Relaxed structures: PtS2

In PtS2, a fraction x of the Pt atoms was replaced by Pd. Every composition used one cell of 12 atoms with 4 of these sites, and the atoms and the lattice relaxed.

PdPt3S8 (C2/m), unstable to distortion according to a learned potential, relaxed in r2SCAN (VASP):
{"group": "C2/m", "cell": {"a": 10.575, "b": 7.354, "c": 7.668, "beta": 133.58}, "sites": [["Pd", "2a", 0, 0, 0], ["Pt", "2b", 0, 0.5, 0], ["Pt", "4h", 0, 0.2517, 0.5], ["S", "4i", 0.1915, 0.5, 0.6308], ["S", "4i", 0.1929, 0, 0.6298], ["S", "8j", 0.0623, 0.2512, 0.868]]}

PdPt3S8 (C2/m), unstable to distortion according to a learned potential, relaxed in PBEsol (VASP):
{"group": "C2/m", "cell": {"a": 10.36, "b": 7.365, "c": 7.549, "beta": 133.25}, "sites": [["Pd", "2a", 0, 0, 0], ["Pt", "2b", 0, 0.5, 0], ["Pt", "4h", 0, 0.2487, 0.5], ["S", "4i", 0.0651, 0, 0.3735], ["S", "4i", 0.0687, 0.5, 0.3761], ["S", "8j", 0.1938, 0.2509, 0.1263]]}

PdPtS4 (Fdd2), unstable to distortion according to a learned potential, relaxed in PBEsol (VASP):
{"group": "Fdd2", "cell": {"a": 9.504, "b": 11.255, "c": 7.721}, "sites": [["Pd", "8a", 0, 0, 0.9972], ["Pt", "8a", 0, 0, 0.5031], ["S", "16b", 0.0892, 0.1972, 0.5001], ["S", "16b", 0.0906, 0.1993, 0.9997]]}

Pd3PtS8 (C2/m), unstable to distortion according to a learned potential, relaxed in r2SCAN (VASP):
{"group": "C2/m", "cell": {"a": 9.641, "b": 7.745, "c": 7.463, "beta": 130.08}, "sites": [["Pd", "2d", 0, 0.5, 0.5], ["Pd", "4g", 0, 0.2534, 0], ["Pt", "2c", 0, 0, 0.5], ["S", "4i", 0.1116, 0, 0.8933], ["S", "4i", 0.1131, 0.5, 0.8993], ["S", "8j", 0.2137, 0.2492, 0.6012]]}

Pd3PtS8 (C2/m), unstable to distortion according to a learned potential, relaxed in PBEsol (VASP):
{"group": "C2/m", "cell": {"a": 9.495, "b": 7.664, "c": 7.381, "beta": 129.86}, "sites": [["Pd", "2d", 0, 0.5, 0.5], ["Pd", "4g", 0, 0.2525, 0], ["Pt", "2c", 0, 0, 0.5], ["S", "4i", 0.109, 0, 0.8941], ["S", "4i", 0.1099, 0.5, 0.8981], ["S", "8j", 0.2116, 0.2496, 0.6024]]}
